Relaxed structures: Li2TaSbO6

One point defect at a time was put into Li2TaSbO6: Li vacancy; Ta vacancy. The perfect cell has 40 atoms. Its lattice was held, and the atoms relaxed.

A neutral Li vacancy in Li2TaSbO6 (R-3), 40-atom cell, spin-polarized, relaxed in PBE (VASP) (doubtful: the cells may differ in a second way, such as a distortion that only some of them made, so their differences needn't come from the stated change):
{"group": "R3", "cell": {"a": 10.427, "c": 13.766}, "sites": [["Li", "3a", 0, 0, 0.7782], ["Li", "9b", 0.1671, 0.8318, 0.5545], ["Li", "9b", 0.1699, 0.342, 0.0511], ["O", "9b", 0.0015, 0.3116, 0.7562], ["O", "9b", 0.0215, 0.6675, 0.9234], ["O", "9b", 0.0227, 0.1657, 0.9194], ["O", "9b", 0.0278, 0.8551, 0.4231], ["O", "9b", 0.1385, 0.4622, 0.9271], ["O", "9b", 0.1488, 0.6727, 0.4271], ["O", "9b", 0.1636, 0.0172, 0.5866], ["O", "9b", 0.1639, 0.1502, 0.0869], ["Sb", "3a", 0, 0, 0.0038], ["Sb", "9b", 0.1679, 0.3384, 0.3353], ["Ta", "3a", 0, 0, 0.5008], ["Ta", "9b", 0.1687, 0.8264, 0.8336]]}

A neutral Ta vacancy in Li2TaSbO6 (R-3), 40-atom cell, spin-polarized, relaxed in PBE (VASP):
{"group": "R-3", "cell": {"a": 10.427, "c": 13.766}, "sites": [["Li", "6c", 0, 0, 0.327], ["Li", "18f", 0.008, 0.5088, 0.777], ["O", "18f", 0.0001, 0.1655, 0.6013], ["O", "18f", 0.0035, 0.816, 0.7488], ["O", "18f", 0.0088, 0.6484, 0.9009], ["O", "18f", 0.0308, 0.1716, 0.9199], ["Sb", "3a", 0, 0, 0], ["Sb", "9e", 0, 0.5, 0], ["Ta", "9d", 0, 0.5, 0.5]]}
